Relaxed structures: Hf3Pt2Se10

Sheets with different numbers of layers were taken from layered Hf3Pt2Se10, stacked as in the bulk. Each sheet stands free in vacuum, and its atoms and in-plane lattice relaxed.

A sheet of Hf3Pt2Se10 (C2/m), 1 layer, relaxed in HSE06+D3 (VASP):
15
Lattice="15.7583 -0.0036 0 -0.4377 3.6916 0 0 0 16.4963" pbc="T T F"
Se 11.037 3.18 6.552
Se 14.523 1.722 6.652
Se 2.204 0.261 6.78
Se 5.132 2.48 6.808
Se 8.274 0.981 6.93
Hf 12.297 1.458 8.119
Hf 0 0 8.248
Pt 9.102 2.951 8.221
Pt 6.219 0.737 8.275
Hf 3.024 2.23 8.377
Se 7.047 2.707 9.566
Se 10.188 1.208 9.688
Se 13.117 3.427 9.717
Se 0.797 1.966 9.844
Se 4.283 0.508 9.944

A sheet of Hf3Pt2Se10 (C2/m), 1 layer, relaxed in rVV10 (our DFT code):
15
Lattice="16.0258 -0.0089 0 -0.4463 3.7647 0 0 0 16.4963" pbc="T T F"
Se 11.248 3.242 6.513
Se 14.773 1.751 6.628
Se 2.236 0.265 6.758
Se 5.193 2.524 6.762
Se 8.417 0.998 6.886
Hf 12.51 1.483 8.115
Hf 0 0 8.248
Pt 9.269 3.008 8.224
Pt 6.311 0.748 8.272
Hf 3.069 2.273 8.382
Se 7.162 2.758 9.61
Se 10.387 1.231 9.734
Se 13.344 3.491 9.739
Se 0.806 2.004 9.869
Se 4.331 0.513 9.983

A sheet of Hf3Pt2Se10 (C2/m), 1 layer, relaxed in r2SCAN+D3(BJ) (our DFT code):
15
Lattice="15.8269 -0.0048 0 -0.4399 3.7102 0 0 0 16.4963" pbc="T T F"
Se 11.089 3.196 6.555
Se 14.582 1.729 6.654
Se 2.209 0.262 6.775
Se 5.153 2.492 6.796
Se 8.313 0.986 6.92
Hf 12.35 1.464 8.125
Hf 0 0 8.248
Pt 9.141 2.965 8.224
Pt 6.246 0.741 8.272
Hf 3.037 2.241 8.371
Se 7.074 2.72 9.576
Se 10.234 1.213 9.7
Se 13.178 3.443 9.721
Se 0.805 1.977 9.842
Se 4.298 0.509 9.942

A sheet of Hf3Pt2Se10 (C2/m), 2 layers, relaxed in HSE06+D3 (VASP):
30
Lattice="15.759 -0.003 0 -0.4375 3.6906 0 0 0 22.6593" pbc="T T F"
Se 14.557 1.726 6.53
Se 11.052 3.181 6.458
Se 2.256 0.267 6.689
Se 5.188 2.486 6.773
Se 8.311 0.985 6.892
Hf 12.335 1.462 8.009
Hf 0.035 0.004 8.124
Pt 6.264 0.743 8.245
Pt 9.149 2.956 8.171
Hf 3.054 2.233 8.307
Se 7.1 2.713 9.534
Se 10.263 1.217 9.618
Se 13.159 3.431 9.598
Se 0.811 1.967 9.734
Se 4.299 0.51 9.878
Se 14.424 1.71 12.781
Se 2.154 0.255 12.925
Se 8.461 1.003 13.042
Se 5.127 2.479 13.062
Se 11.187 3.197 13.125
Pt 12.459 1.477 14.414
Hf 15.233 3.677 14.353
Hf 2.93 2.219 14.535
Pt 9.137 2.954 14.488
Hf 6.389 0.757 14.651
Se 10.412 1.234 15.767
Se 13.098 3.424 15.886
Se 0.709 1.955 15.97
Se 4.167 0.494 16.129
Se 7.235 2.729 16.202

A sheet of Hf3Pt2Se10 (C2/m), 2 layers, relaxed in rVV10 (our DFT code):
30
Lattice="16.0658 -0.0057 0 -0.4467 3.7676 0 0 0 22.6593" pbc="T T F"
Se 11.32 3.252 6.525
Se 14.89 1.765 6.563
Se 2.362 0.28 6.737
Se 5.349 2.544 6.878
Se 8.543 1.013 7.016
Hf 12.638 1.498 8.084
Hf 0.09 0.011 8.169
Pt 9.411 3.026 8.332
Pt 6.444 0.764 8.403
Hf 3.149 2.284 8.399
Se 7.303 2.776 9.747
Se 13.493 3.51 9.685
Se 10.597 1.256 9.799
Se 0.861 2.012 9.82
Se 4.383 0.52 10.013
Se 14.705 1.743 12.646
Se 2.162 0.256 12.84
Se 8.491 1.007 12.86
Se 11.338 3.255 12.912
Se 5.149 2.521 12.974
Pt 12.644 1.499 14.256
Pt 9.23 3.005 14.327
Hf 15.492 3.747 14.261
Hf 2.932 2.258 14.49
Hf 6.45 0.765 14.575
Se 10.545 1.25 15.644
Se 13.292 3.486 15.781
Se 0.661 1.989 15.922
Se 4.198 0.498 16.096
Se 7.321 2.778 16.134

A sheet of Hf3Pt2Se10 (C2/m), 2 layers, relaxed in r2SCAN+D3(BJ) (our DFT code):
30
Lattice="15.8312 -0.0037 0 -0.4397 3.709 0 0 0 22.6593" pbc="T T F"
Se 11.112 3.198 6.524
Se 14.636 1.735 6.586
Se 2.285 0.271 6.752
Se 5.234 2.501 6.854
Se 8.368 0.992 6.973
Hf 12.408 1.471 8.068
Hf 0.05 0.006 8.178
Pt 6.313 0.748 8.337
Pt 9.211 2.973 8.259
Hf 3.08 2.246 8.377
Se 7.153 2.729 9.641
Se 10.347 1.227 9.705
Se 13.24 3.45 9.654
Se 0.825 1.978 9.793
Se 4.322 0.512 9.954
Se 14.488 1.718 12.705
Se 2.153 0.255 12.866
Se 8.462 1.003 12.954
Se 5.13 2.489 13.005
Se 11.217 3.21 13.018
Pt 12.496 1.481 14.323
Hf 15.289 3.693 14.283
Pt 9.159 2.966 14.4
Hf 2.928 2.228 14.482
Hf 6.402 0.759 14.591
Se 10.441 1.238 15.686
Se 13.136 3.438 15.805
Se 0.694 1.963 15.907
Se 4.174 0.495 16.073
Se 7.258 2.741 16.135
